Relaxed structures: PbCdSSe

In PbCdSSe, every Cd atom was replaced by Mg or Hg. Each began in the structure of PbCdSSe, and the atoms and the lattice relaxed within its symmetry.

PbMgSSe (P-6m2), held on the lattice of PbCdSSe, relaxed in PBE+D3(BJ) (VASP):
{"group": "P-6m2", "cell": {"a": 4.76, "c": 13.191}, "sites": [["Mg", "2g", 0, 0, 0.1692], ["Pb", "2h", "1/3", "2/3", 0.3632], ["S", "2g", 0, 0, 0.3521], ["Se", "2h", "1/3", "2/3", 0.1416]]}
